Hexagonal CaGd3Pt2Si6 from first principles

The starting structure is that of Ca2PtGe3 (P6/mmm), with the Ca on one of its sites replaced by Gd, and Ge replaced by Si.

Method
VASP relaxed the atoms and the lattice in PBE+U, with PBE PAW potentials (Si, Ca_pv, Gd, Pt), a 520 eV cutoff, Gaussian smearing of 0.1 eV, U = 6 eV on Gd f and 3×3×6 k-points along the computed cell's own vectors. The spins are collinear and spin–orbit coupling is left out, so no moment has an orbital part. An atom's moment is the part within a sphere round it, so the atoms' moments needn't add up to the cell's. In a test, a search of spin orders like the one below ended with antiparallel spins for three in four known antiferromagnets, and with parallel ones for seven in eight ferromagnets.

Computing times, on virtual CPUs of a shared Intel Xeon server
Method | k-points | Work | Runs | Total CPU time
PBE+U (VASP) | 3×3×6 | 1 cell of 12 atoms, relaxed | 11 | 23 h
A total includes any relaxation, mostly from another method's geometry, and further runs for band edges, spin states, other properties or references, whose cells and meshes can differ.

A machine-learned potential finds that the relaxed structure, once disturbed, distorts and gains about 941 meV per atom or more. The PBE+U formation energy is against the pure elements, each relaxed by the same method, and has no fitted corrections. In a test on known compounds, such values lay typically 0.05 eV per atom from measured enthalpies, and over 0.18 in one case of ten.

Structure
The crystal is hexagonal, P6/mmm (No. 191), with a = 9.438 Å, c = 4.182 Å. These and the sites are of the conventional cell, and the computed one has 12 atoms.

Element | Site | Position | Spin moment in PBE+U (μB)
Si | 6l | 0.1434, 0.2869, 0 | −0.01
Ca | 1b | 0, 0, 1/2 | −0.01
Gd | 3f | 0, 1/2, 0 | 6.98
Pt | 2c | 1/3, 2/3, 0 | −0.05

Results
Property | Method and value
Net spin moment of the 12-atom cell | PBE+U gives 22.13 μB
Formation energy | PBE+U gives 0.047 eV/atom
Volume | PBE+U gives 26.88 Å³ per atom

In PBE+U the state given has parallel spins, and no gap or one of under 0.1 eV. Its spins started with sizes of 7 μB on Gd. The crystal was first relaxed from a start with parallel spins, and two other patterns of signs were then tried at that geometry. The first state is the one given. The nearest other had antiparallel spins that cancel, and lay 5 meV per atom of Gd above it. So small a difference leaves the true order open. The relaxation kept the symmetry of the atoms and their starting spins. Any distortions of under 0.02 Å were then averaged out.

As the formation energy is positive, the crystal is unstable against its elements in this method.